Relaxed structures: MgCdZn2O4

One point defect at a time was put into MgCdZn2O4: Zn-on-Cd antisite; H interstitial. The perfect cell has 32 atoms. Its lattice was held, and the atoms relaxed.

A neutral Zn-on-Cd antisite in MgCdZn2O4 (P3m1), 32-atom cell, relaxed in LDA (VASP):
{"group": "P3m1", "cell": {"a": 6.543, "c": 10.732}, "sites": [["Cd", "3d", 0.333, 0.1665, 0.5065], ["Mg", "1a", 0, 0, 0.2331], ["Mg", "3d", 0.0025, 0.5013, 0.2404], ["O", "1a", 0, 0, 0.4135], ["O", "1a", 0, 0, 0.9497], ["O", "1b", "1/3", "2/3", 0.1832], ["O", "1b", "1/3", "2/3", 0.6885], ["O", "3d", 0.0019, 0.501, 0.9427], ["O", "3d", 0.0223, 0.5111, 0.4237], ["O", "3d", 0.3321, 0.1661, 0.71], ["O", "3d", 0.3369, 0.1684, 0.1842], ["Zn", "1a", 0, 0, 0.767], ["Zn", "1b", "1/3", "2/3", 0.0023], ["Zn", "1b", "1/3", "2/3", 0.4986], ["Zn", "3d", 0.006, 0.503, 0.7595], ["Zn", "3d", 0.3369, 0.1684, 0.0017]]}

A neutral H interstitial in MgCdZn2O4 (P3m1), 32-atom cell, relaxed in LDA (VASP):
33
Lattice="6.5432 0 0 -3.2716 5.6666 0 0 0 10.7323" pbc="T T T"
Zn 4.892 0.972 0.046
Zn 3.293 3.769 0.03
Zn -0.019 3.796 0.067
O 1.648 0.995 1.942
O 4.896 0.964 2.007
O -0.021 3.807 2.015
O 3.288 3.776 1.975
Mg 0.009 0.02 2.336
Mg 3.256 0.039 2.52
Mg 1.635 2.869 2.53
Mg -1.639 2.843 2.586
H -1.893 5.551 4.186
O 0.366 0.002 4.303
O 3.035 0.106 4.482
O 4.912 2.746 4.536
O 1.642 3.037 4.468
Cd 4.929 0.807 5.403
Cd 3.332 3.84 5.516
Cd -0.06 3.865 5.493
Cd 1.682 1.331 5.724
O 4.92 0.933 7.611
O -0.003 3.79 7.674
O 3.285 3.791 7.692
O 1.639 0.965 7.81
Zn -1.622 2.815 8.22
Zn 6.526 0.005 8.284
Zn 1.632 2.9 8.29
Zn 0.033 5.665 8.258
O 3.282 0.01 10.212
O -1.625 2.837 10.181
O 1.628 2.88 10.23
O -0.006 0.015 10.252
Zn 1.655 0.983 10.728
